HgRuP2 (R3m)

HgRuP2 was modelled from CdRuP2 (R3m; itself made from InP by substitution) by replacing Cd by Hg.

VASP relaxed the cell in r2SCAN, with PBE PAW potentials (P, Ru_pv, Hg), a 450 eV cutoff, Gaussian smearing of 0.1 eV. A copy was also relaxed with PBE (GPAW) and the machine-learned potential SevenNet-0.

Computing times, on virtual CPUs of a shared server
Method | k-points | One run
r2SCAN (VASP) | 12×12×12 | not given
r2SCAN (GPAW) | 12×12×12 | 6.9 min on 8 CPUs
PBE (GPAW) | 12×12×12 | 95 s on 8 CPUs
rSCAN (VASP) | 12×12×12 | not given
SevenNet-0 | n/a | under 1 s on 1 CPU
One run is the wall time to compute the 4-atom cell from scratch, at fixed geometry with those k-points, plus any analysis of its bands, orbitals and charges, which differs between methods.

A machine-learned potential finds that this structure, once disturbed, distorts and gains at least 139 meV per atom. The density of states is a broadened average over interpolated bands, and can be 20% or more from the value at the Fermi level itself. The formation energy's elemental references include orthorhombic P. The Fermi velocity is from interpolated bands, which at times puts it 10 to 20% too low.

data_HgRuP2
_symmetry_space_group_name_H-M 'R3m'
_symmetry_Int_Tables_number 160
_cell_length_a 3.837
_cell_length_b 3.837
_cell_length_c 19.466
_cell_angle_alpha 90
_cell_angle_beta 90
_cell_angle_gamma 120
loop_
_atom_site_label
_atom_site_fract_x
_atom_site_fract_y
_atom_site_fract_z
P1 0 0 0.1084
P2 0 0 0.6376
Ru1 0 0 0.9958
Hg1 0 0 0.5082

Formation energy (eV/atom): r2SCAN gives 0.092, PBE gives 0.119, SevenNet-0 gives 0.005
Volume per atom (Å³): r2SCAN gives 20.69, PBE gives 21.25, SevenNet-0 gives 21.24
Density of states at E_F (states/eV per atom): r2SCAN gives 0.74, PBE gives 0.79
Mean Fermi velocity (10⁵ m/s): r2SCAN gives 4.0, PBE gives 3.7

It has no band gap in r2SCAN, and the states at the Fermi level are mainly Ru d and P p.

At 0 K, SevenNet-0 finds it unstable, with imaginary vibration at the zone centre (down to 29i cm⁻¹). In r2SCAN it is unstable against its elements.